Relaxed structures: Ag3Cu

In Ag3Cu, every Ag atom was replaced by Li or Cd. Each began in the structure of Ag3Cu, and the atoms and the lattice relaxed within its symmetry.

Ag3Cu (Pmm2), relaxed in PBEsol (our DFT code):
{"group": "Pmm2", "cell": {"a": 2.826, "b": 4.557, "c": 4.808}, "sites": [["Ag", "1b", 0, 0.5, 0.3297], ["Ag", "1c", 0.5, 0, 0.5007], ["Ag", "1d", 0.5, 0.5, 0.8405], ["Cu", "1a", 0, 0, 0.9994]]}

Ag3Cu (Pmm2), relaxed in LDA (VASP):
{"group": "Pmm2", "cell": {"a": 2.796, "b": 4.503, "c": 4.743}, "sites": [["Ag", "1b", 0, 0.5, 0.3301], ["Ag", "1c", 0.5, 0, 0.5005], ["Ag", "1d", 0.5, 0.5, 0.8407], ["Cu", "1a", 0, 0, 0.999]]}

Ag3Cu (Pmm2), relaxed in SOGGA (VASP):
{"group": "Pmm2", "cell": {"a": 2.813, "b": 4.537, "c": 4.78}, "sites": [["Ag", "1b", 0, 0.5, 0.3303], ["Ag", "1c", 0.5, 0, 0.5003], ["Ag", "1d", 0.5, 0.5, 0.8405], ["Cu", "1a", 0, 0, 0.9992]]}

Ag3Cu (Pmm2), relaxed in r2SCAN+D4 (our DFT code):
{"group": "Pmm2", "cell": {"a": 2.839, "b": 4.577, "c": 4.846}, "sites": [["Ag", "1b", 0, 0.5, 0.3288], ["Ag", "1c", 0.5, 0, 0.5013], ["Ag", "1d", 0.5, 0.5, 0.8405], ["Cu", "1a", 0, 0, 0.9997]]}

Ag3Cu (Pmm2), relaxed in HSE06 (our DFT code):
{"group": "Pmm2", "cell": {"a": 2.849, "b": 4.672, "c": 4.948}, "sites": [["Ag", "1b", 0, 0.5, 0.328], ["Ag", "1c", 0.5, 0, 0.5026], ["Ag", "1d", 0.5, 0.5, 0.8386], ["Cu", "1a", 0, 0, 0.001]]}

Li3Cu (Pmm2), relaxed in PBEsol (our DFT code) (doubtful: two programs disagree under PBEsol):
{"group": "Pmm2", "cell": {"a": 2.631, "b": 4.481, "c": 4.946}, "sites": [["Cu", "1a", 0, 0, 0.0168], ["Li", "1b", 0, 0.5, 0.2989], ["Li", "1c", 0.5, 0, 0.5196], ["Li", "1d", 0.5, 0.5, 0.835]]}

Li3Cu (Pmm2), relaxed in LDA (VASP):
{"group": "Pmm2", "cell": {"a": 2.576, "b": 4.382, "c": 4.855}, "sites": [["Cu", "1a", 0, 0, 0.0172], ["Li", "1b", 0, 0.5, 0.2981], ["Li", "1c", 0.5, 0, 0.5204], ["Li", "1d", 0.5, 0.5, 0.8345]]}

Li3Cu (Pmm2), relaxed in SOGGA (VASP):
{"group": "Pmm2", "cell": {"a": 2.624, "b": 4.48, "c": 4.943}, "sites": [["Cu", "1a", 0, 0, 0.0165], ["Li", "1b", 0, 0.5, 0.2998], ["Li", "1c", 0.5, 0, 0.5193], ["Li", "1d", 0.5, 0.5, 0.8346]]}

Li3Cu (Pmm2), relaxed in r2SCAN+D4 (our DFT code):
{"group": "Pmm2", "cell": {"a": 2.636, "b": 4.508, "c": 4.975}, "sites": [["Cu", "1a", 0, 0, 0.0172], ["Li", "1b", 0, 0.5, 0.2983], ["Li", "1c", 0.5, 0, 0.5195], ["Li", "1d", 0.5, 0.5, 0.8352]]}

Li3Cu (Pmm2), relaxed in HSE06 (our DFT code):
{"group": "Pmm2", "cell": {"a": 2.714, "b": 4.604, "c": 4.976}, "sites": [["Cu", "1a", 0, 0, 0.0134], ["Li", "1b", 0, 0.5, 0.3047], ["Li", "1c", 0.5, 0, 0.5154], ["Li", "1d", 0.5, 0.5, 0.8368]]}

Cd3Cu (Pmm2), relaxed in PBEsol (our DFT code):
{"group": "Pmm2", "cell": {"a": 3.023, "b": 4.556, "c": 5.206}, "sites": [["Cd", "1b", 0, 0.5, 0.3182], ["Cd", "1c", 0.5, 0, 0.507], ["Cd", "1d", 0.5, 0.5, 0.8476], ["Cu", "1a", 0, 0, 0.9975]]}

Cd3Cu (Pmm2), relaxed in LDA (VASP):
{"group": "Pmm2", "cell": {"a": 2.989, "b": 4.503, "c": 5.151}, "sites": [["Cd", "1b", 0, 0.5, 0.3181], ["Cd", "1c", 0.5, 0, 0.5074], ["Cd", "1d", 0.5, 0.5, 0.8477], ["Cu", "1a", 0, 0, 0.9972]]}

Cd3Cu (Pmm2), relaxed in SOGGA (VASP):
{"group": "Pmm2", "cell": {"a": 3.007, "b": 4.57, "c": 5.171}, "sites": [["Cd", "1b", 0, 0.5, 0.3195], ["Cd", "1c", 0.5, 0, 0.5058], ["Cd", "1d", 0.5, 0.5, 0.8465], ["Cu", "1a", 0, 0, 0.9985]]}

Cd3Cu (Pmm2), relaxed in r2SCAN+D4 (our DFT code):
{"group": "Pmm2", "cell": {"a": 3.038, "b": 4.572, "c": 5.239}, "sites": [["Cd", "1b", 0, 0.5, 0.3176], ["Cd", "1c", 0.5, 0, 0.5075], ["Cd", "1d", 0.5, 0.5, 0.848], ["Cu", "1a", 0, 0, 0.9973]]}

Cd3Cu (Pmm2), relaxed in HSE06 (our DFT code):
{"group": "Pmm2", "cell": {"a": 3.125, "b": 4.688, "c": 5.187}, "sites": [["Cd", "1b", 0, 0.5, 0.3223], ["Cd", "1c", 0.5, 0, 0.5023], ["Cd", "1d", 0.5, 0.5, 0.8464], ["Cu", "1a", 0, 0, 0.9992]]}

Cd3Cu (Pmm2), held on the lattice of Ag3Cu, relaxed in r2SCAN (our DFT code):
{"group": "Pmm2", "cell": {"a": 2.853, "b": 4.598, "c": 4.869}, "sites": [["Cd", "1b", 0, 0.5, 0.3249], ["Cd", "1c", 0.5, 0, 0.5028], ["Cd", "1d", 0.5, 0.5, 0.8422], ["Cu", "1a", 0, 0, 0.0004]]}

Cd3Cu (Pmm2), held on the lattice of Ag3Cu, relaxed in PBEsol (our DFT code):
{"group": "Pmm2", "cell": {"a": 2.826, "b": 4.557, "c": 4.807}, "sites": [["Cd", "1b", 0, 0.5, 0.3259], ["Cd", "1c", 0.5, 0, 0.5022], ["Cd", "1d", 0.5, 0.5, 0.8422], ["Cu", "1a", 0, 0, 0]]}

Cd3Cu (Pmm2), held on the lattice of Ag3Cu, relaxed in LDA (VASP):
{"group": "Pmm2", "cell": {"a": 2.795, "b": 4.503, "c": 4.744}, "sites": [["Cd", "1b", 0, 0.5, 0.3264], ["Cd", "1c", 0.5, 0, 0.5019], ["Cd", "1d", 0.5, 0.5, 0.8424], ["Cu", "1a", 0, 0, 0.9997]]}

Cd3Cu (Pmm2), held on the lattice of Ag3Cu, relaxed in SOGGA (VASP):
{"group": "Pmm2", "cell": {"a": 2.812, "b": 4.537, "c": 4.78}, "sites": [["Cd", "1b", 0, 0.5, 0.3266], ["Cd", "1c", 0.5, 0, 0.5017], ["Cd", "1d", 0.5, 0.5, 0.8422], ["Cu", "1a", 0, 0, 0.9998]]}

Cd3Cu (Pmm2), held on the lattice of Ag3Cu, relaxed in r2SCAN+D4 (our DFT code):
{"group": "Pmm2", "cell": {"a": 2.839, "b": 4.576, "c": 4.846}, "sites": [["Cd", "1b", 0, 0.5, 0.3251], ["Cd", "1c", 0.5, 0, 0.5027], ["Cd", "1d", 0.5, 0.5, 0.8422], ["Cu", "1a", 0, 0, 0.0004]]}

Cd3Cu (Pmm2), held on the lattice of Ag3Cu, relaxed in HSE06 (our DFT code):
{"group": "Pmm2", "cell": {"a": 2.848, "b": 4.672, "c": 4.948}, "sites": [["Cd", "1b", 0, 0.5, 0.3241], ["Cd", "1c", 0.5, 0, 0.504], ["Cd", "1d", 0.5, 0.5, 0.841], ["Cu", "1a", 0, 0, 0.0013]]}
